Monoclinic Ba3Sr3As2PBr3 from first principles

Ba3Sr3As2PBr3 was derived from BaSrPBr (R3m) by replacing 66.7% of the P by As in an ordered pattern.

We optimised the atoms and lattice with plane-wave r2SCAN in our DFT code, keeping the symmetry. We then ran the hybrid HSE06 (VASP) on the result. For comparison we relaxed it with PBEsol (our DFT code).

Computing times, on virtual CPUs of a shared AMD EPYC server
Method | k-points | One run
r2SCAN (our DFT code) | 4×4×3 | 2.4 min on 1 CPU
PBEsol (our DFT code) | 4×4×3 | 97 s on 1 CPU
HSE06 (VASP) | 2×2×2 | not given
One run is the wall time to compute the 12-atom cell from scratch, at fixed geometry with those k-points, plus any analysis of its bands, orbitals and charges, which differs between methods.

The formation energy's elemental references include the Br2 molecule and orthorhombic P.

Property | Method and value
Band gap (eV) | r2SCAN gives 1.63, HSE06 gives 2.04, PBEsol gives 1.20
Formation energy (eV/atom) | r2SCAN gives −1.902, PBEsol gives −1.653
Volume per atom (Å³) | r2SCAN gives 35.61, PBEsol gives 34.07
Mean static permittivity | r2SCAN gives 12.3
Bulk modulus (GPa) | PBEsol gives 30
Mean electronic permittivity | r2SCAN gives 5.14

In r2SCAN the gap is indirect; the valence edge is mainly As p; the conduction edge is mainly Ba d and Sr d.

At 0 K, r2SCAN finds no imaginary vibration at the zone centre.

The crystal is monoclinic, Cm (No. 8), with a = 8.030 Å, b = 13.907 Å, c = 8.108 Å, β = 109.3°. Its sites are As 4b (0.241, 0.1668, 0.222); P 2a (0.740, 0, 0.221); Br 2a (0.230, 0, 0.695), 4b (0.232, 0.3336, 0.695); Sr 4b (0.472, 0.3359, 0.422), 2a (0.479, 0, 0.422); Ba 2a (0.994, 0, 0.996), 4b (0.000, 0.3354, 0.995). Ba has 2 As at 3.20, 3 Br at 3.51 to 3.55 and 1 P at 3.16 Å; Sr has 2 As at 3.10, 3 Br at 3.37 to 3.44 and 1 P at 3.05 Å.